RbMnTiF7 (Cmcm)

The starting structure is that of RbCdZrF7 (Cmcm), with Cd replaced by Mn, and Zr replaced by Ti.

VASP relaxed the atoms and the lattice in PBE+U, with PBE PAW potentials (F, Ti_pv, Mn_pv, Rb_sv), a 520 eV cutoff, Gaussian smearing of 0.05 eV, U = 3.9 eV on Mn d and 4×4×3 k-points along the computed cell's own vectors. r2SCAN was run once at that geometry, with no U, from the same starting spins. The spins are collinear and spin–orbit coupling is left out, so no moment has an orbital part. An atom's moment is the part within a sphere round it, so the atoms' moments needn't add up to the cell's. In a test, such moments on V to Ni lay typically 0.2 to 0.4 μB from measured ordered moments. In a test, a search of spin orders like the one below ended with antiparallel spins for three in four known antiferromagnets, and with parallel ones for seven in eight ferromagnets.

Computing times, on virtual CPUs of a shared server
Method | k-points | Work | Runs | Total CPU time
PBE+U (VASP) | 4×4×3 | 1 cell of 20 atoms, relaxed | 3 | 78 min
r2SCAN (VASP) | 4×4×3 | 1 cell of 20 atoms, fixed geometry | 1 | 67 min
A total includes any relaxation, mostly from another method's geometry, and further runs for band edges, spin states, other properties or references, whose cells and meshes can differ.

The PBE+U formation energy is against the pure elements, each relaxed by the same method but with no U on Mn. It includes the fitted corrections of Wang et al. (2021) that the Materials Project uses: −0.462 eV for each F and −1.668 eV for each Mn. In a test on known compounds, such values lay typically 0.05 eV per atom from measured enthalpies, and over 0.18 in one case of ten. It doesn't show whether the crystal is stable against other compounds.

The crystal is orthorhombic (Cmcm). Its 20-atom cell in POSCAR format:
RbMnTiF7
1.0
3.2682 -5.4698 0
3.2682 5.4698 0
0 0 8.1838
F Ti Mn Rb
14 2 2 2
Direct
0.8031 0.1969 0.018
0.1505 0.4363 0.25
0.5637 0.8495 0.25
0.5215 0.8349 0.75
0.1651 0.4785 0.75
0.8031 0.1969 0.482
0.4363 0.1505 0.75
0.8349 0.5215 0.25
0.4785 0.1651 0.25
0.9871 0.0129 0.25
0.1969 0.8031 0.518
0.1969 0.8031 0.982
0.0129 0.9871 0.75
0.8495 0.5637 0.75
0.8094 0.1906 0.25
0.1906 0.8094 0.75
0.8101 0.1899 0.75
0.1899 0.8101 0.25
0.5 0.5 0.5
0.5 0.5 0

Spin moments in μB, in the same order of atoms:
PBE+U: 0.01 0.01 0.01 0.01 0.01 0.01 0.01 0.01 0.01 0.01 0.01 0.01 0.01 0.01 0.05 0.05 4.68 4.68 0.00 0.00
r2SCAN: 0.02 0.01 0.01 0.02 0.02 0.02 0.01 0.02 0.02 0.01 0.02 0.02 0.01 0.01 0.07 0.07 4.62 4.62 0.00 0.00

Net spin moment of the 20-atom cell: PBE+U gives 10.00 μB, r2SCAN gives 10.01 μB
Formation energy: PBE+U gives −3.403 eV/atom
Volume: PBE+U gives 14.63 Å³ per atom

In PBE+U the state given has parallel spins, and a gap at the computed k-points. Its spins started with sizes of 0.6 μB on Ti and 5 μB on Mn. The crystal was first relaxed from a start with parallel spins, and one other pattern of signs was then tried at that geometry. The first state is the one given. The other had antiparallel spins that cancel, and lay within 1 meV per atom of Mn of it, above or below. So small a difference leaves the true order open. The relaxation kept the symmetry of the atoms and their starting spins. Any distortions of under 0.02 Å were then averaged out.